Relaxed structures: TiSnS4

In a sheet of TiSnS4, every Ti atom was replaced by V, Zr or Hf. Each began in the structure of TiSnS4, and the atoms and the in-plane lattice relaxed within its symmetry.

A sheet of TiSnS4, relaxed in PBE (VASP):
6
Lattice="3.5499 0 0 0 6.301 0 0 0 15.8996" pbc="T T F"
S 1.775 3.264 6.542
S 0 6.234 6.502
Sn 1.775 1.051 7.954
Ti 0 4.201 7.954
S 0 2.168 9.406
S 1.775 5.138 9.366

A sheet of VSnS4, spin-polarized, unstable to distortion according to a learned potential, relaxed in PBE (VASP):
6
Lattice="3.4704 0 0 0 6.292 0 0 0 15.9085" pbc="T T F"
S 0 6.1 6.518
S 1.735 3.256 6.568
Sn 1.735 1.049 7.954
V 0 4.195 7.954
S 1.735 5.134 9.34
S 0 2.29 9.39

A sheet of ZrSnS4, relaxed in PBE (VASP):
6
Lattice="3.6774 0 0 0 6.4766 0 0 0 15.99" pbc="T T F"
S 0 0.031 6.529
S 1.839 3.286 6.53
Sn 1.839 1.08 7.995
Zr 0 4.318 7.995
S 0 2.129 9.461
S 1.839 5.35 9.46

A sheet of HfSnS4, relaxed in PBE (VASP):
6
Lattice="3.6592 0 0 0 6.4326 0 0 0 15.9842" pbc="T T F"
S 0 0.009 6.528
S 1.83 3.274 6.532
Sn 1.83 1.072 7.992
Hf 0 4.289 7.992
S 0 2.136 9.456
S 1.83 5.303 9.452

A sheet of HfSnS4, held on the lattice of TiSnS4, relaxed in PBE (VASP):
6
Lattice="3.5501 0 0 0 6.3008 0 0 0 15.8996" pbc="T T F"
S 0 0.006 6.454
S 1.775 3.203 6.452
Sn 1.775 1.05 7.954
Hf 0 4.201 7.954
S 0 2.095 9.455
S 1.775 5.199 9.457
